Relaxed structures: Pb2HfTiO6

In Pb2HfTiO6 at 10 GPa, every Ti atom was replaced by Nb, Ru or Sn. Each began in the structure of Pb2HfTiO6, and the atoms and the lattice relaxed at 10 GPa within its symmetry.

Pb2HfNbO6 (P4mm), at 10 GPa, relaxed in PBE (VASP):
{"group": "P4mm", "cell": {"a": 4.048, "c": 8.114}, "sites": [["Hf", "1b", 0.5, 0.5, 0.7293], ["Nb", "1b", 0.5, 0.5, 0.2291], ["O", "1b", 0.5, 0.5, 0.4788], ["O", "1b", 0.5, 0.5, 0.9868], ["O", "2c", 0, 0.5, 0.236], ["O", "2c", 0, 0.5, 0.7427], ["Pb", "1a", 0, 0, 0.4644], ["Pb", "1a", 0, 0, 0.964]]}

Pb2HfRuO6 (P4mm), at 10 GPa, spin-polarized, relaxed in PBE (VASP):
{"group": "P4mm", "cell": {"a": 3.992, "c": 8.072}, "sites": [["Hf", "1b", 0.5, 0.5, 0.7246], ["O", "1b", 0.5, 0.5, 0.4762], ["O", "1b", 0.5, 0.5, 0.9883], ["O", "2c", 0, 0.5, 0.2418], ["O", "2c", 0, 0.5, 0.7494], ["Pb", "1a", 0, 0, 0.4467], ["Pb", "1a", 0, 0, 0.9639], ["Ru", "1b", 0.5, 0.5, 0.2276]]}

Pb2HfSnO6 (P4mm), at 10 GPa, relaxed in PBE (VASP) (doubtful):
{"group": "P4mm", "cell": {"a": 4.07, "c": 8.154}, "sites": [["Hf", "1b", 0.5, 0.5, 0.7239], ["O", "1b", 0.5, 0.5, 0.4803], ["O", "1b", 0.5, 0.5, 0.9829], ["O", "2c", 0, 0.5, 0.2521], ["O", "2c", 0, 0.5, 0.7483], ["Pb", "1a", 0, 0, 0.4472], ["Pb", "1a", 0, 0, 0.9489], ["Sn", "1b", 0.5, 0.5, 0.226]]}
